Relaxed structures: TiMoTe4

In TiMoTe4, every Ti atom was replaced by Nb, Sn or Pt. Each began in the structure of TiMoTe4, and the atoms and the lattice relaxed within its symmetry.

TiMoTe4 (P-6m2), relaxed in LDA (GPAW):
{"group": "P-6m2", "cell": {"a": 3.535, "c": 13.417}, "sites": [["Mo", "1d", "1/3", "2/3", 0.5], ["Te", "2g", 0, 0, 0.3687], ["Te", "2h", "1/3", "2/3", 0.1336], ["Ti", "1a", 0, 0, 0]]}

NbMoTe4 (P-6m2), relaxed in r2SCAN+rVV10 (our DFT code):
{"group": "P-6m2", "cell": {"a": 3.615, "c": 14.013}, "sites": [["Mo", "1d", "1/3", "2/3", 0.5], ["Nb", "1a", 0, 0, 0], ["Te", "2g", 0, 0, 0.3739], ["Te", "2h", "1/3", "2/3", 0.1318]]}

NbMoTe4 (P-6m2), relaxed in LDA (GPAW):
{"group": "P-6m2", "cell": {"a": 3.533, "c": 13.411}, "sites": [["Mo", "1d", "1/3", "2/3", 0.5], ["Nb", "1a", 0, 0, 0], ["Te", "2g", 0, 0, 0.3686], ["Te", "2h", "1/3", "2/3", 0.1369]]}

SnMoTe4 (P-6m2), unstable to distortion according to a learned potential, relaxed in rVV10 (our DFT code):
{"group": "P-6m2", "cell": {"a": 3.693, "c": 15.028}, "sites": [["Mo", "1d", "1/3", "2/3", 0.5], ["Sn", "1a", 0, 0, 0], ["Te", "2g", 0, 0, 0.3809], ["Te", "2h", "1/3", "2/3", 0.1518]]}

SnMoTe4 (P-6m2), unstable to distortion according to a learned potential, relaxed in LDA (GPAW):
{"group": "P-6m2", "cell": {"a": 3.531, "c": 14.515}, "sites": [["Mo", "1d", "1/3", "2/3", 0.5], ["Sn", "1a", 0, 0, 0], ["Te", "2g", 0, 0, 0.3784], ["Te", "2h", "1/3", "2/3", 0.1534]]}

PtMoTe4 (P-6m2), relaxed in r2SCAN+rVV10 (our DFT code):
{"group": "P-6m2", "cell": {"a": 3.66, "c": 13.402}, "sites": [["Mo", "1d", "1/3", "2/3", 0.5], ["Pt", "1a", 0, 0, 0], ["Te", "2g", 0, 0, 0.3692], ["Te", "2h", "1/3", "2/3", 0.1244]]}

PtMoTe4 (P-6m2), relaxed in LDA (GPAW):
{"group": "P-6m2", "cell": {"a": 3.571, "c": 12.929}, "sites": [["Mo", "1d", "1/3", "2/3", 0.5], ["Pt", "1a", 0, 0, 0], ["Te", "2g", 0, 0, 0.3646], ["Te", "2h", "1/3", "2/3", 0.1311]]}

SnMoTe4 (P-6m2), held on the lattice of TiMoTe4, relaxed in r2SCAN+rVV10 (our DFT code):
{"group": "P-6m2", "cell": {"a": 3.64, "c": 13.969}, "sites": [["Mo", "1d", "1/3", "2/3", 0.5], ["Sn", "1a", 0, 0, 0], ["Te", "2g", 0, 0, 0.3754], ["Te", "2h", "1/3", "2/3", 0.1526]]}

SnMoTe4 (P-6m2), held on the lattice of TiMoTe4, relaxed in rVV10 (our DFT code):
{"group": "P-6m2", "cell": {"a": 3.694, "c": 13.931}, "sites": [["Mo", "1d", "1/3", "2/3", 0.5], ["Sn", "1a", 0, 0, 0], ["Te", "2g", 0, 0, 0.3736], ["Te", "2h", "1/3", "2/3", 0.1576]]}

SnMoTe4 (P-6m2), held on the lattice of TiMoTe4, relaxed in LDA (GPAW):
{"group": "P-6m2", "cell": {"a": 3.535, "c": 13.417}, "sites": [["Mo", "1d", "1/3", "2/3", 0.5], ["Sn", "1a", 0, 0, 0], ["Te", "2g", 0, 0, 0.3706], ["Te", "2h", "1/3", "2/3", 0.16]]}
